Computed properties of AuAlO3 (C2/c)

This crystal was built from AuGaO3 (Cc; itself made from Au2O3 by substitution) by replacing Ga by Al.

Method
PBE: plane-wave DFT (VASP), gave the structure
SevenNet-0: machine-learned potential, relaxed for itself
r2SCAN: meta-GGA DFT (VASP), at the PBE geometry

Computing times, on virtual CPUs of a shared server
Method | k-points | One run
PBE (VASP) | 7×7×5 | 3.3 min on 1 CPU
r2SCAN (VASP) | 7×7×5 | 6.2 min on 2 CPUs
SevenNet-0 | n/a | under 1 s on 1 CPU
One run is the wall time to compute the 10-atom cell from scratch, at fixed geometry with those k-points, plus any analysis of its bands, orbitals and charges, which differs between methods.

A machine-learned potential finds that this structure, once disturbed, distorts and gains at least 195 meV per atom. In PBE, the conduction edge lies off the points of symmetry and was only roughly located, which at times puts the electron mass 10% or more off. In PBE, the valence edge lies off the points of symmetry and was only roughly located, which at times puts the hole mass 10% or more off.

Structure
Monoclinic, C2/c (No. 15), with a = 4.001 Å, b = 10.489 Å, c = 5.865 Å, β = 104.0°
O 8f (0.087, 0.3942, 0.047), 4e (0, 0.1235, 1/4)
Al 4e (0, 0.5248, 1/4)
Au 4d (1/4, 3/4, 0)

Al has 6 O at 1.89 to 2.25 Å; Au has 4 O at 2.00 to 2.05 Å.

Stability
At 0 K, SevenNet-0 finds a vibration that is very soft or unstable.

Properties
Property | Method and value
Band gap (eV) | PBE gives 1.41, r2SCAN gives 1.69
Formation energy (eV/atom) | PBE gives −1.336, SevenNet-0 gives −1.353
Volume per atom (Å³) | PBE gives 11.94, SevenNet-0 gives 11.58
Harmonic-mean electron mass (m_e) | PBE gives 1.105
Harmonic-mean hole mass (m_e) | PBE gives 1.79

In PBE the gap is indirect; the valence edge is mainly O p and Au d; the conduction edge is mainly Au d and O p.